Relaxed structures from a DFT study of In on Ge's site in GeSe (Pnma)

They can include metastable forms and reference structures, such as a clean host or a free molecule. Learned potentials proposed many of the starting structures, and made any amorphous part.

A periodic cell (Ge23InSe24, net moment 1 μB), relaxed in DD-RSH-CAM:
48
Lattice="0 -3.7969 -9.0978 0 -11.3908 0 -10.9665 0 -4.5489" pbc="T T T"
In -9.946 -14.217 -13.136
Ge -9.624 -10.401 -13.077
Ge -9.647 -6.642 -13.079
Se -9.326 -12.211 -11.361
Se -9.243 -8.515 -11.422
Se -9.328 -4.819 -11.37
Ge -6.834 -12.281 -10.857
Ge -6.834 -4.707 -10.869
Ge -6.744 -8.479 -10.81
Se -7.152 -2.81 -9.194
Se -7.101 -10.388 -9.139
Se -7.102 -6.59 -9.14
Se -3.762 -12.403 -9.018
Se -3.753 -8.589 -9.025
Se -3.715 -4.792 -9.023
Ge -9.585 -10.411 -8.64
Ge -9.596 -6.619 -8.62
Ge -9.622 -2.83 -8.62
Ge -4.128 -10.498 -7.35
Ge -4.108 -6.703 -7.346
Ge -4.142 -2.919 -7.349
Se -9.27 -12.315 -6.957
Se -9.274 -8.515 -6.926
Se -9.292 -4.72 -6.932
Se -1.663 -10.472 -6.722
Se -1.645 -6.671 -6.715
Se -1.677 -2.878 -6.668
Ge -6.802 -12.264 -6.3
Ge -6.807 -8.486 -6.303
Ge -6.829 -4.681 -6.291
Ge -1.352 -12.347 -5.014
Ge -1.349 -8.574 -5.029
Ge -1.333 -4.791 -4.998
Se -7.249 -10.389 -4.68
Se -7.171 -6.591 -4.619
Se -7.195 -2.785 -4.624
Se -3.843 -12.399 -4.504
Se -3.843 -8.581 -4.509
Se -3.817 -4.799 -4.474
Ge -4.237 -10.496 -2.847
Ge -4.187 -6.709 -2.81
Ge -4.158 -2.901 -2.8
Se -1.727 -10.453 -2.273
Se -1.676 -6.669 -2.219
Se -1.646 -2.863 -2.221
Ge -1.323 -8.591 -0.582
Ge -1.281 -0.913 -0.596
Ge -1.284 -4.762 -0.538

A periodic cell (Ge23InSe24, charge -1), relaxed in DD-RSH-CAM:
48
Lattice="0 -3.7969 -9.0978 0 -11.3908 0 -10.9665 0 -4.5489" pbc="T T T"
Ge -9.608 -10.419 -13.021
Ge -9.624 -6.623 -13.028
Se -9.218 -8.512 -11.389
Se -9.292 -12.224 -11.316
Se -9.281 -4.798 -11.347
Ge -6.819 -4.714 -10.855
Ge -6.83 -12.265 -10.827
Ge -6.727 -8.482 -10.773
Se -7.127 -2.813 -9.176
Se -7.067 -10.384 -9.093
Se -7.078 -6.595 -9.111
Se -3.802 -12.397 -9.044
Se -3.758 -8.587 -9.047
Se -3.768 -4.782 -9.017
Ge -9.568 -10.416 -8.646
Ge -9.572 -6.623 -8.633
Ge -9.605 -2.824 -8.639
Ge -4.143 -10.498 -7.375
Ge -4.119 -6.704 -7.354
Ge -4.169 -2.893 -7.361
Se -9.286 -12.321 -6.963
Se -9.26 -8.506 -6.937
Se -9.299 -4.713 -6.945
Se -1.667 -10.475 -6.739
Se -1.645 -6.667 -6.706
Se -1.694 -2.89 -6.673
Ge -6.803 -12.253 -6.279
Ge -6.788 -8.513 -6.273
Ge -6.839 -4.688 -6.281
Ge -1.35 -12.355 -5.03
Ge -1.343 -8.575 -5.04
Ge -1.373 -4.785 -4.967
Se -7.173 -10.397 -4.63
Se -7.161 -6.595 -4.601
Se -7.176 -2.791 -4.613
Se -3.84 -12.382 -4.514
Se -3.831 -8.589 -4.511
Se -3.878 -4.806 -4.536
In -10.001 -10.42 -4.155
Ge -4.198 -2.912 -2.851
Ge -4.219 -10.493 -2.836
Ge -4.199 -6.697 -2.84
Se -1.7 -6.658 -2.289
Se -1.71 -2.878 -2.275
Se -1.707 -10.457 -2.216
Ge -1.319 -8.551 -0.565
Ge -1.295 -4.767 -0.615
Ge -1.291 -0.954 -0.565
